Relaxed structures: MoAl12

The amount of Co in MoAl12 was varied, by putting it in place of one Al atom in cells of 26 and 13 atoms. In each cell the atoms and the lattice relaxed.

MoAl12 (Im-3), relaxed in PBEsol (VASP):
{"group": "Im-3", "cell": {"a": 7.536}, "sites": [["Al", "24g", 0, 0.3087, 0.1854], ["Mo", "2a", 0, 0, 0]]}

MoAl12 (Im-3), relaxed in vdW-DF2 (VASP):
{"group": "Im-3", "cell": {"a": 7.695}, "sites": [["Al", "24g", 0, 0.3052, 0.192], ["Mo", "2a", 0, 0, 0]]}

Co substituting for Al in MoAl12 (Im-3), 4.17% Co, relaxed in PBEsol (VASP):
26
Lattice="7.4361 -0.0121 0 0 0 -7.5032 -0.0119 7.5153 0" pbc="T T T"
Al 7.379 2.287 -6.154
Al 5.048 3.692 -6.148
Al 7.377 5.198 -6.121
Al 2.287 3.742 -6.048
Al 6.063 0.014 -5.239
Al 3.798 1.436 -5.215
Al 1.408 7.51 -5.2
Al 3.722 6.028 -5.142
Al 1.427 2.323 -3.752
Al 6.043 2.367 -3.752
Mo 3.718 3.719 -3.752
Al 1.397 5.147 -3.752
Al 5.984 5.149 -3.752
Al 3.722 6.028 -2.361
Al 6.063 0.014 -2.264
Al 3.798 1.436 -2.288
Al 1.408 7.51 -2.303
Al 2.287 3.742 -1.455
Al 5.048 3.692 -1.355
Al 7.377 5.198 -1.382
Al 7.379 2.287 -1.35
Al 2.414 1.347 0
Co 5.163 1.496 0
Al 2.272 6.064 0
Al 5.042 6.343 0
Mo 0.037 7.511 0

Co substituting for Al in MoAl12 (Im-3), 4.17% Co, relaxed in vdW-DF2 (VASP) (doubtful: this method may have relaxed the cell to another structure than the given one):
26
Lattice="7.2996 -0.0335 0 0 0 -7.8793 -0.0324 8.0217 0" pbc="T T T"
Al 7.221 2.219 -6.427
Al 5.075 3.968 -6.414
Al 7.243 5.71 -6.301
Al 2.049 3.993 -6.195
Al 5.765 0.009 -5.708
Al 1.564 0 -5.555
Al 3.729 1.758 -5.598
Al 3.652 6.252 -5.497
Al 1.451 2.273 -3.94
Al 5.89 2.321 -3.94
Mo 3.636 3.969 -3.94
Al 5.83 5.592 -3.94
Al 1.422 5.687 -3.94
Al 3.652 6.252 -2.382
Al 1.564 0 -2.325
Al 3.729 1.758 -2.281
Al 5.765 0.009 -2.171
Al 2.049 3.993 -1.684
Al 7.243 5.71 -1.579
Al 7.221 2.219 -1.452
Al 5.075 3.968 -1.465
Al 2.307 1.586 0
Co 5.037 1.91 0
Al 2.183 6.257 0
Al 5.057 6.395 0
Mo 0.061 7.955 0

Co substituting for Al in MoAl12 (Im-3), 4.17% Co, relaxed in r2SCAN (VASP):
26
Lattice="7.4262 -0.0046 0 0 0 -7.4976 -0.0043 7.5171 0" pbc="T T T"
Al 7.381 2.287 -6.136
Al 5.062 3.699 -6.135
Al 7.381 5.218 -6.104
Al 2.283 3.752 -6.037
Al 6.038 0.02 -5.246
Al 3.785 1.456 -5.228
Al 1.42 7.514 -5.205
Al 3.724 6.026 -5.15
Al 1.438 2.315 -3.749
Al 6.032 2.355 -3.749
Mo 3.719 3.723 -3.749
Al 1.414 5.163 -3.749
Al 5.974 5.164 -3.749
Al 6.038 0.02 -2.251
Al 3.785 1.456 -2.269
Al 3.724 6.026 -2.348
Al 1.42 7.514 -2.292
Al 2.283 3.752 -1.461
Al 7.381 2.287 -1.362
Al 5.062 3.699 -1.363
Al 7.381 5.218 -1.394
Al 2.37 1.373 0
Co 5.152 1.517 0
Al 2.273 6.065 0
Al 5.068 6.283 0
Mo 0.034 7.513 0

Co substituting for Al in MoAl12 (Im-3), 8.33% Co, relaxed in PBEsol (VASP):
13
Lattice="-3.6497 3.7408 3.7587 3.6497 -3.7408 3.7587 3.6487 3.7385 -3.7587" pbc="T T T"
Al 2.242 3.778 -1.548
Al 2.36 1.335 0
Co 5.065 1.505 0
Al -0.016 2.251 1.349
Al 0.017 5.195 1.449
Al 2.242 3.778 1.548
Al 3.666 1.454 2.31
Al 3.633 -1.49 2.41
Al 1.34 -0.065 2.395
Al -1.367 2.286 3.759
Al 1.314 2.51 3.759
Mo -3.594 3.698 3.759
Al 1.34 -0.065 5.123

Co substituting for Al in MoAl12 (Im-3), 8.33% Co, relaxed in r2SCAN (VASP):
13
Lattice="-3.6276 3.7743 3.7573 3.6276 -3.7743 3.7573 3.6212 3.7666 -3.7573" pbc="T T T"
Al 2.204 3.808 -1.556
Al 2.316 1.363 0
Co 5.026 1.553 0
Al -0.017 2.246 1.361
Al 0.017 5.27 1.47
Al 2.204 3.808 1.556
Al 3.644 1.495 2.288
Al 3.611 -1.528 2.397
Al 1.349 -0.061 2.385
Al -1.358 2.295 3.757
Al 1.332 2.458 3.757
Mo -3.579 3.728 3.757
Al 1.349 -0.061 5.129
